Relaxed structures: HfTi3Si4

Biaxial strain was applied to HfTi3Si4 in the (001) plane. Positive strain is tensile. Indices refer to the conventional cell of the ordered crystal (Pm). The atoms and the rest of the lattice relaxed, so that the only stress is the imposed one.

HfTi3Si4 (Pm), relaxed in r2SCAN (VASP):
{"group": "Pm", "cell": {"a": 5.06, "b": 3.667, "c": 6.612, "beta": 90.5}, "sites": [["Hf", "1a", 0.8708, 0, 0.8239], ["Si", "1a", 0.148, 0, 0.4523], ["Si", "1a", 0.3579, 0, 0.9605], ["Si", "1b", 0.6381, 0.5, 0.0539], ["Si", "1b", 0.8567, 0.5, 0.5327], ["Ti", "1a", 0.6275, 0, 0.3246], ["Ti", "1b", 0.1274, 0.5, 0.1762], ["Ti", "1b", 0.3735, 0.5, 0.6758]]}

HfTi3Si4 (Pm), -1.5% biaxial strain in the (001) plane, relaxed in r2SCAN (VASP):
{"group": "Pm", "cell": {"a": 4.984, "b": 3.612, "c": 6.701, "beta": 90.46}, "sites": [["Hf", "1a", 0.8706, 0, 0.8212], ["Si", "1a", 0.1497, 0, 0.453], ["Si", "1a", 0.3563, 0, 0.9615], ["Si", "1b", 0.6401, 0.5, 0.0534], ["Si", "1b", 0.8546, 0.5, 0.5322], ["Ti", "1a", 0.6279, 0, 0.3221], ["Ti", "1b", 0.1273, 0.5, 0.1785], ["Ti", "1b", 0.3734, 0.5, 0.678]]}

HfTi3Si4 (Pm), -1.5% biaxial strain in the (001) plane, relaxed in PBEsol (VASP):
{"group": "Pm", "cell": {"a": 4.96, "b": 3.6, "c": 6.654, "beta": 90.51}, "sites": [["Hf", "1a", 0.8694, 0, 0.8208], ["Si", "1a", 0.1517, 0, 0.453], ["Si", "1a", 0.3549, 0, 0.9617], ["Si", "1b", 0.6417, 0.5, 0.0542], ["Si", "1b", 0.8528, 0.5, 0.5315], ["Ti", "1a", 0.6285, 0, 0.3217], ["Ti", "1b", 0.1282, 0.5, 0.1786], ["Ti", "1b", 0.3727, 0.5, 0.6785]]}

HfTi3Si4 (Pm), +1.5% biaxial strain in the (001) plane, relaxed in r2SCAN (VASP):
{"group": "Pm", "cell": {"a": 5.136, "b": 3.722, "c": 6.532, "beta": 90.53}, "sites": [["Hf", "1a", 0.8709, 0, 0.8263], ["Si", "1a", 0.1467, 0, 0.4518], ["Si", "1a", 0.3591, 0, 0.9596], ["Si", "1b", 0.6364, 0.5, 0.0542], ["Si", "1b", 0.8584, 0.5, 0.5331], ["Ti", "1a", 0.6272, 0, 0.3269], ["Ti", "1b", 0.1277, 0.5, 0.1742], ["Ti", "1b", 0.3735, 0.5, 0.6739]]}

HfTi3Si4 (Pm), +1.5% biaxial strain in the (001) plane, relaxed in PBEsol (VASP):
{"group": "Pm", "cell": {"a": 5.111, "b": 3.71, "c": 6.48, "beta": 90.59}, "sites": [["Hf", "1a", 0.8698, 0, 0.8262], ["Si", "1a", 0.1487, 0, 0.4515], ["Si", "1a", 0.3577, 0, 0.9595], ["Si", "1b", 0.638, 0.5, 0.0552], ["Si", "1b", 0.8567, 0.5, 0.5326], ["Ti", "1a", 0.6276, 0, 0.3269], ["Ti", "1b", 0.1285, 0.5, 0.174], ["Ti", "1b", 0.373, 0.5, 0.674]]}

HfTi3Si4 (Pm), +3% biaxial strain in the (001) plane, relaxed in r2SCAN (VASP):
{"group": "Pm", "cell": {"a": 5.211, "b": 3.777, "c": 6.456, "beta": 90.56}, "sites": [["Hf", "1a", 0.8709, 0, 0.8286], ["Si", "1a", 0.1456, 0, 0.4514], ["Si", "1a", 0.3601, 0, 0.9587], ["Si", "1b", 0.635, 0.5, 0.0544], ["Si", "1b", 0.8599, 0.5, 0.5334], ["Ti", "1a", 0.627, 0, 0.329], ["Ti", "1b", 0.1282, 0.5, 0.1724], ["Ti", "1b", 0.3733, 0.5, 0.6721]]}

HfTi3Si4 (Pm), +3% biaxial strain in the (001) plane, relaxed in PBEsol (VASP):
{"group": "Pm", "cell": {"a": 5.187, "b": 3.764, "c": 6.401, "beta": 90.62}, "sites": [["Hf", "1a", 0.8697, 0, 0.8286], ["Si", "1a", 0.1477, 0, 0.4511], ["Si", "1a", 0.3586, 0, 0.9586], ["Si", "1b", 0.6366, 0.5, 0.0555], ["Si", "1b", 0.8582, 0.5, 0.533], ["Ti", "1a", 0.6274, 0, 0.3291], ["Ti", "1b", 0.129, 0.5, 0.1721], ["Ti", "1b", 0.3728, 0.5, 0.6721]]}

HfTi3Si4 (Pm), +3% biaxial strain in the (001) plane, other dimensions held, relaxed in r2SCAN (VASP):
{"group": "Pm", "cell": {"a": 5.211, "b": 3.777, "c": 6.612, "beta": 90.52}, "sites": [["Hf", "1a", 0.8709, 0, 0.8263], ["Si", "1a", 0.1465, 0, 0.452], ["Si", "1a", 0.3592, 0, 0.9593], ["Si", "1b", 0.6364, 0.5, 0.0537], ["Si", "1b", 0.8585, 0.5, 0.5336], ["Ti", "1a", 0.6276, 0, 0.3266], ["Ti", "1b", 0.1278, 0.5, 0.1744], ["Ti", "1b", 0.3731, 0.5, 0.6741]]}

HfTi3Si4 (Pm), +3% biaxial strain in the (001) plane, other dimensions held, relaxed in PBEsol (VASP):
{"group": "Pm", "cell": {"a": 5.187, "b": 3.764, "c": 6.563, "beta": 90.56}, "sites": [["Hf", "1a", 0.8697, 0, 0.8262], ["Si", "1a", 0.1486, 0, 0.4518], ["Si", "1a", 0.3577, 0, 0.9593], ["Si", "1b", 0.6381, 0.5, 0.0546], ["Si", "1b", 0.8567, 0.5, 0.5331], ["Ti", "1a", 0.628, 0, 0.3265], ["Ti", "1b", 0.1286, 0.5, 0.1742], ["Ti", "1b", 0.3726, 0.5, 0.6743]]}
